Relaxed structures: TiCu2Al

In TiCu2Al, every Ti atom was replaced by Sc or Hf. Each began in the structure of TiCu2Al, and the atoms and the lattice relaxed within its symmetry.

ScCu2Al (Fm-3m), relaxed in PBEsol (VASP):
{"group": "Fm-3m", "cell": {"a": 6.133}, "sites": [["Al", "4a", 0, 0, 0], ["Cu", "8c", 0.25, 0.25, 0.25], ["Sc", "4b", 0, 0, 0.5]]}

ScCu2Al (Fm-3m), relaxed in LDA (Quantum ESPRESSO):
{"group": "Fm-3m", "cell": {"a": 6.048}, "sites": [["Al", "4a", 0, 0, 0], ["Cu", "8c", 0.25, 0.25, 0.25], ["Sc", "4b", 0, 0, 0.5]]}

HfCu2Al (Fm-3m), relaxed in PBEsol (VASP):
{"group": "Fm-3m", "cell": {"a": 6.134}, "sites": [["Al", "4a", 0, 0, 0], ["Cu", "8c", 0.25, 0.25, 0.25], ["Hf", "4b", 0, 0, 0.5]]}

HfCu2Al (Fm-3m), relaxed in LDA (Quantum ESPRESSO):
{"group": "Fm-3m", "cell": {"a": 6.067}, "sites": [["Al", "4a", 0, 0, 0], ["Cu", "8c", 0.25, 0.25, 0.25], ["Hf", "4b", 0, 0, 0.5]]}

HfCu2Al (Fm-3m), held on the lattice of TiCu2Al, relaxed in PBEsol (VASP):
{"group": "Fm-3m", "cell": {"a": 5.96}, "sites": [["Al", "4a", 0, 0, 0], ["Cu", "8c", 0.25, 0.25, 0.25], ["Hf", "4b", 0, 0, 0.5]]}

HfCu2Al (Fm-3m), held on the lattice of TiCu2Al, relaxed in LDA (Quantum ESPRESSO):
{"group": "Fm-3m", "cell": {"a": 5.888}, "sites": [["Al", "4a", 0, 0, 0], ["Cu", "8c", 0.25, 0.25, 0.25], ["Hf", "4b", 0, 0, 0.5]]}
